Hexagonal Hf4AgN2S from first principles

Hf4AgN2S was modelled from Hf4AuN2S (P-6m2) by replacing Au by Ag.

We optimised the atoms and lattice with plane-wave r2SCAN, keeping the symmetry. For comparison we relaxed it with PBEsol and the machine-learned potential PET-OMat-S.

Computing times, on virtual CPUs of a shared Intel Xeon server
Method | k-points | One run
r2SCAN | 14×14×3 | 2.8 min on 1 CPU
PBEsol | 14×14×3 | 80 s on 1 CPU
r2SCAN+SOC | 14×14×3 | 3.8 min on 2 CPUs
HISS | 11×11×3 | 78 s on 8 CPUs
HSE06 | 11×11×3 | 72 s on 8 CPUs
PET-OMat-S | n/a | under 1 s on 1 CPU
One run is the wall time to compute the 8-atom cell from scratch, at fixed geometry with those k-points, plus any analysis of its bands, orbitals and charges, which differs between methods.

The formation energy's elemental references include the S8 molecule. The resistivity is only the part that phonons cause in a perfect, ordered crystal, by the Boltzmann equation with harmonic phonons and no thermal expansion. In tests, half of 74 compounds measured 1.1 to 2 times r2SCAN's value, or 1.2 to 2.1 times PBEsol's, in part from their defects. A quarter measured more, carbides often several times as much, and a few about a third less than was computed. Spin-orbit coupling is left out, and can matter with Hf: in tests with Ta, W, Re, Ir and Pt, leaving it out put the resistivity 4 to 36% low. The mean over directions is the inverse of the mean conductivity, and is near a polycrystal's value.

Hexagonal, P-6m2 (No. 187), with a = 3.270 Å, c = 13.100 Å
N 2h (1/3, 2/3, 0.2661)
S 1b (0, 0, 1/2)
Hf 2i (2/3, 1/3, 0.3619), 2g (0, 0, 0.1750)
Ag 1e (2/3, 1/3, 0)

Property | r2SCAN | PBEsol | PET-OMat-S
Formation energy (eV/atom) | −1.301 | −1.316 | −1.240
Volume per atom (Å³) | 15.17 | 14.84 | 15.31
Resistivity from phonons at 300 K (mean over directions), in μΩ cm | 44.5 | 40.8 | n/a
Bulk modulus (GPa) | n/a | 180 | 151

It has no band gap in r2SCAN, and the states at the Fermi level are mainly Hf d. It has none in HISS or HSE06 either.

At 0 K, r2SCAN finds no imaginary vibration in a supercell of 400 atoms.